Relaxed structures: Mg2SeS

A uniaxial stress strained Mg2SeS along [100]. Positive strain is tensile. Indices refer to the conventional cell of the ordered crystal (P-4m2). On the cubic axes of the simpler crystal in which S and Se aren't told apart, [100] is of the type <110>. The atoms and the rest of the lattice relaxed, so that the only stress is the imposed one.

Mg2SeS (P-4m2), relaxed in HSE06 (VASP):
{"group": "P-4m2", "cell": {"a": 4.103, "c": 5.793}, "sites": [["Mg", "2g", 0, 0.5, 0.2371], ["S", "1a", 0, 0, 0], ["Se", "1c", 0.5, 0.5, 0.5]]}

Mg2SeS (P-4m2), relaxed in PBEsol+D3(BJ) (GPAW):
{"group": "P-4m2", "cell": {"a": 4.058, "c": 5.721}, "sites": [["Mg", "2g", 0, 0.5, 0.2367], ["S", "1a", 0, 0, 0], ["Se", "1c", 0.5, 0.5, 0.5]]}

Mg2SeS (P-4m2), relaxed in mBEEF (VASP):
{"group": "P-4m2", "cell": {"a": 4.097, "c": 5.787}, "sites": [["Mg", "2g", 0, 0.5, 0.2375], ["S", "1a", 0, 0, 0], ["Se", "1c", 0.5, 0.5, 0.5]]}

Mg2SeS (P-4m2), relaxed in LDA (SIESTA):
{"group": "P-4m2", "cell": {"a": 4.083, "c": 5.752}, "sites": [["Mg", "2g", 0, 0.5, 0.2374], ["S", "1a", 0, 0, 0], ["Se", "1c", 0.5, 0.5, 0.5]]}

Mg2SeS (P-4m2), -1% uniaxial strain along [100], relaxed in HSE06 (VASP):
{"group": "Pmm2", "cell": {"a": 4.062, "b": 4.1, "c": 5.835}, "sites": [["Mg", "1a", 0, 0, 0.0118], ["Mg", "1d", 0.5, 0.5, 0.4864], ["S", "1c", 0.5, 0, 0.2509], ["Se", "1b", 0, 0.5, 0.7509]]}

Mg2SeS (P-4m2), -1% uniaxial strain along [100], relaxed in PBEsol (VASP):
{"group": "Pmm2", "cell": {"a": 4.057, "b": 4.095, "c": 5.827}, "sites": [["Mg", "1a", 0, 0, 0.0121], ["Mg", "1d", 0.5, 0.5, 0.486], ["S", "1c", 0.5, 0, 0.2509], ["Se", "1b", 0, 0.5, 0.7509]]}

Mg2SeS (P-4m2), -1% uniaxial strain along [100], relaxed in r2SCAN (VASP):
{"group": "Pmm2", "cell": {"a": 4.059, "b": 4.097, "c": 5.83}, "sites": [["Mg", "1a", 0, 0, 0.0117], ["Mg", "1d", 0.5, 0.5, 0.4865], ["S", "1c", 0.5, 0, 0.2509], ["Se", "1b", 0, 0.5, 0.7509]]}

Mg2SeS (P-4m2), -1% uniaxial strain along [100], relaxed in PBEsol+D3(BJ) (GPAW):
{"group": "Pmm2", "cell": {"a": 4.018, "b": 4.054, "c": 5.768}, "sites": [["Mg", "1a", 0, 0, 0.0122], ["Mg", "1d", 0.5, 0.5, 0.4859], ["S", "1c", 0.5, 0, 0.251], ["Se", "1b", 0, 0.5, 0.7509]]}

Mg2SeS (P-4m2), -1% uniaxial strain along [100], relaxed in mBEEF (VASP):
{"group": "Pmm2", "cell": {"a": 4.053, "b": 4.095, "c": 5.83}, "sites": [["Mg", "1a", 0, 0, 0.0115], ["Mg", "1d", 0.5, 0.5, 0.4867], ["S", "1c", 0.5, 0, 0.2509], ["Se", "1b", 0, 0.5, 0.7509]]}

Mg2SeS (P-4m2), -1% uniaxial strain along [100], relaxed in LDA (SIESTA):
{"group": "Pmm2", "cell": {"a": 4.042, "b": 4.082, "c": 5.794}, "sites": [["Mg", "1a", 0, 0, 0.0114], ["Mg", "1d", 0.5, 0.5, 0.4867], ["S", "1c", 0.5, 0, 0.251], ["Se", "1b", 0, 0.5, 0.751]]}

Mg2SeS (P-4m2), -2% uniaxial strain along [100], relaxed in HSE06 (VASP):
{"group": "Pmm2", "cell": {"a": 4.021, "b": 4.099, "c": 5.875}, "sites": [["Mg", "1a", 0, 0, 0.0108], ["Mg", "1d", 0.5, 0.5, 0.4857], ["S", "1c", 0.5, 0, 0.2517], ["Se", "1b", 0, 0.5, 0.7517]]}

Mg2SeS (P-4m2), -2% uniaxial strain along [100], relaxed in PBEsol (VASP):
{"group": "Pmm2", "cell": {"a": 4.016, "b": 4.093, "c": 5.869}, "sites": [["Mg", "1a", 0, 0, 0.011], ["Mg", "1d", 0.5, 0.5, 0.4853], ["S", "1c", 0.5, 0, 0.2518], ["Se", "1b", 0, 0.5, 0.7518]]}

Mg2SeS (P-4m2), -2% uniaxial strain along [100], relaxed in r2SCAN (VASP):
{"group": "Pmm2", "cell": {"a": 4.018, "b": 4.095, "c": 5.87}, "sites": [["Mg", "1a", 0, 0, 0.0107], ["Mg", "1d", 0.5, 0.5, 0.4858], ["S", "1c", 0.5, 0, 0.2517], ["Se", "1b", 0, 0.5, 0.7517]]}

Mg2SeS (P-4m2), -2% uniaxial strain along [100], relaxed in PBEsol+D3(BJ) (GPAW):
{"group": "Pmm2", "cell": {"a": 3.977, "b": 4.051, "c": 5.813}, "sites": [["Mg", "1a", 0, 0, 0.011], ["Mg", "1d", 0.5, 0.5, 0.4852], ["S", "1c", 0.5, 0, 0.2519], ["Se", "1b", 0, 0.5, 0.7518]]}

Mg2SeS (P-4m2), -2% uniaxial strain along [100], relaxed in mBEEF (VASP):
{"group": "Pmm2", "cell": {"a": 4.012, "b": 4.093, "c": 5.868}, "sites": [["Mg", "1a", 0, 0, 0.0105], ["Mg", "1d", 0.5, 0.5, 0.4861], ["S", "1c", 0.5, 0, 0.2517], ["Se", "1b", 0, 0.5, 0.7517]]}

Mg2SeS (P-4m2), -2% uniaxial strain along [100], relaxed in LDA (SIESTA):
{"group": "Pmm2", "cell": {"a": 4.001, "b": 4.081, "c": 5.834}, "sites": [["Mg", "1a", 0, 0, 0.0103], ["Mg", "1d", 0.5, 0.5, 0.4859], ["S", "1c", 0.5, 0, 0.2519], ["Se", "1b", 0, 0.5, 0.7519]]}

Mg2SeS (P-4m2), -3% uniaxial strain along [100], relaxed in HSE06 (VASP):
{"group": "Pmm2", "cell": {"a": 3.98, "b": 4.097, "c": 5.914}, "sites": [["Mg", "1a", 0, 0, 0.0098], ["Mg", "1d", 0.5, 0.5, 0.485], ["S", "1c", 0.5, 0, 0.2526], ["Se", "1b", 0, 0.5, 0.7526]]}

Mg2SeS (P-4m2), -3% uniaxial strain along [100], relaxed in PBEsol (VASP):
{"group": "Pmm2", "cell": {"a": 3.975, "b": 4.091, "c": 5.91}, "sites": [["Mg", "1a", 0, 0, 0.01], ["Mg", "1d", 0.5, 0.5, 0.4846], ["S", "1c", 0.5, 0, 0.2527], ["Se", "1b", 0, 0.5, 0.7527]]}

Mg2SeS (P-4m2), -3% uniaxial strain along [100], relaxed in r2SCAN (VASP):
{"group": "Pmm2", "cell": {"a": 3.977, "b": 4.093, "c": 5.909}, "sites": [["Mg", "1a", 0, 0, 0.0097], ["Mg", "1d", 0.5, 0.5, 0.4851], ["S", "1c", 0.5, 0, 0.2526], ["Se", "1b", 0, 0.5, 0.7526]]}

Mg2SeS (P-4m2), -3% uniaxial strain along [100], relaxed in PBEsol+D3(BJ) (GPAW):
{"group": "Pmm2", "cell": {"a": 3.936, "b": 4.049, "c": 5.856}, "sites": [["Mg", "1a", 0, 0, 0.0099], ["Mg", "1d", 0.5, 0.5, 0.4845], ["S", "1c", 0.5, 0, 0.2528], ["Se", "1b", 0, 0.5, 0.7527]]}

Mg2SeS (P-4m2), -3% uniaxial strain along [100], relaxed in mBEEF (VASP):
{"group": "Pmm2", "cell": {"a": 3.971, "b": 4.091, "c": 5.904}, "sites": [["Mg", "1a", 0, 0, 0.0095], ["Mg", "1d", 0.5, 0.5, 0.4854], ["S", "1c", 0.5, 0, 0.2525], ["Se", "1b", 0, 0.5, 0.7526]]}

Mg2SeS (P-4m2), -3% uniaxial strain along [100], relaxed in LDA (SIESTA):
{"group": "Pmm2", "cell": {"a": 3.96, "b": 4.081, "c": 5.872}, "sites": [["Mg", "1a", 0, 0, 0.0092], ["Mg", "1d", 0.5, 0.5, 0.4852], ["S", "1c", 0.5, 0, 0.2528], ["Se", "1b", 0, 0.5, 0.7529]]}

Mg2SeS (P-4m2), -3% uniaxial strain along [100], other dimensions held, relaxed in HSE06 (VASP):
{"group": "Pmm2", "cell": {"a": 3.98, "b": 4.103, "c": 5.793}, "sites": [["Mg", "1a", 0, 0, 0.0098], ["Mg", "1d", 0.5, 0.5, 0.4843], ["S", "1c", 0.5, 0, 0.253], ["Se", "1b", 0, 0.5, 0.7529]]}

Mg2SeS (P-4m2), -3% uniaxial strain along [100], other dimensions held, relaxed in PBEsol (VASP):
{"group": "Pmm2", "cell": {"a": 3.975, "b": 4.098, "c": 5.782}, "sites": [["Mg", "1a", 0, 0, 0.01], ["Mg", "1d", 0.5, 0.5, 0.4838], ["S", "1c", 0.5, 0, 0.2532], ["Se", "1b", 0, 0.5, 0.753]]}

Mg2SeS (P-4m2), -3% uniaxial strain along [100], other dimensions held, relaxed in r2SCAN (VASP):
{"group": "Pmm2", "cell": {"a": 3.977, "b": 4.1, "c": 5.787}, "sites": [["Mg", "1a", 0, 0, 0.0097], ["Mg", "1d", 0.5, 0.5, 0.4843], ["S", "1c", 0.5, 0, 0.253], ["Se", "1b", 0, 0.5, 0.753]]}

Mg2SeS (P-4m2), -3% uniaxial strain along [100], other dimensions held, relaxed in PBEsol+D3(BJ) (GPAW):
{"group": "Pmm2", "cell": {"a": 3.936, "b": 4.058, "c": 5.721}, "sites": [["Mg", "1a", 0, 0, 0.0099], ["Mg", "1d", 0.5, 0.5, 0.4835], ["S", "1c", 0.5, 0, 0.2534], ["Se", "1b", 0, 0.5, 0.7532]]}

Mg2SeS (P-4m2), -3% uniaxial strain along [100], other dimensions held, relaxed in mBEEF (VASP):
{"group": "Pmm2", "cell": {"a": 3.971, "b": 4.094, "c": 5.782}, "sites": [["Mg", "1a", 0, 0, 0.0096], ["Mg", "1d", 0.5, 0.5, 0.4847], ["S", "1c", 0.5, 0, 0.2529], ["Se", "1b", 0, 0.5, 0.7528]]}

Mg2SeS (P-4m2), -3% uniaxial strain along [100], other dimensions held, relaxed in LDA (SIESTA):
{"group": "Pmm2", "cell": {"a": 3.96, "b": 4.083, "c": 5.752}, "sites": [["Mg", "1a", 0, 0, 0.0094], ["Mg", "1d", 0.5, 0.5, 0.4843], ["S", "1c", 0.5, 0, 0.2531], ["Se", "1b", 0, 0.5, 0.7531]]}
